Relaxed structures: In5AlP3As3

In In5AlP3As3, one In atom in 15 (site 1 of 5) was replaced by Mg or Hg. All runs used one cell of 36 atoms, in which the atoms and the lattice relaxed.

Mg substituting for In (site 1 of 5) in In5AlP3As3 (P3m1), 1 in 15, relaxed in PBEsol (Quantum ESPRESSO):
{"group": "P31m", "cell": {"a": 7.228, "c": 20.459}, "sites": [["Al", "3c", 0, 0.6668, 0.7109], ["As", "1a", 0, 0, 0.6749], ["As", "2b", "1/3", "2/3", 0.675], ["As", "3c", 0, 0.3333, 0.4987], ["As", "3c", 0, 0.6683, 0.8303], ["In", "1a", 0, 0, 0.5461], ["In", "2b", "1/3", "2/3", 0.0389], ["In", "2b", "1/3", "2/3", 0.5461], ["In", "3c", 0, 0.3328, 0.3697], ["In", "3c", 0, 0.3356, 0.8796], ["In", "3c", 0, 0.6694, 0.2042], ["Mg", "1a", 0, 0, 0.0407], ["P", "1a", 0, 0, 0.1641], ["P", "2b", "1/3", "2/3", 0.1646], ["P", "3c", 0, 0.3312, 0.0019], ["P", "3c", 0, 0.666, 0.3297]]}

Hg substituting for In (site 1 of 5) in In5AlP3As3 (P3m1), 1 in 15, relaxed in PBEsol (Quantum ESPRESSO):
{"group": "P31m", "cell": {"a": 7.234, "c": 20.445}, "sites": [["Al", "3c", 0, 0.6668, 0.2894], ["As", "1a", 0, 0, 0.3252], ["As", "2b", "1/3", "2/3", 0.325], ["As", "3c", 0, 0.3334, 0.5009], ["As", "3c", 0, 0.668, 0.1698], ["Hg", "1a", 0, 0, 0.9599], ["In", "1a", 0, 0, 0.4543], ["In", "2b", "1/3", "2/3", 0.4542], ["In", "2b", "1/3", "2/3", 0.9602], ["In", "3c", 0, 0.3329, 0.6298], ["In", "3c", 0, 0.3348, 0.1215], ["In", "3c", 0, 0.669, 0.7952], ["P", "1a", 0, 0, 0.8355], ["P", "2b", "1/3", "2/3", 0.8351], ["P", "3c", 0, 0.3323, 0.9988], ["P", "3c", 0, 0.6662, 0.6699]]}
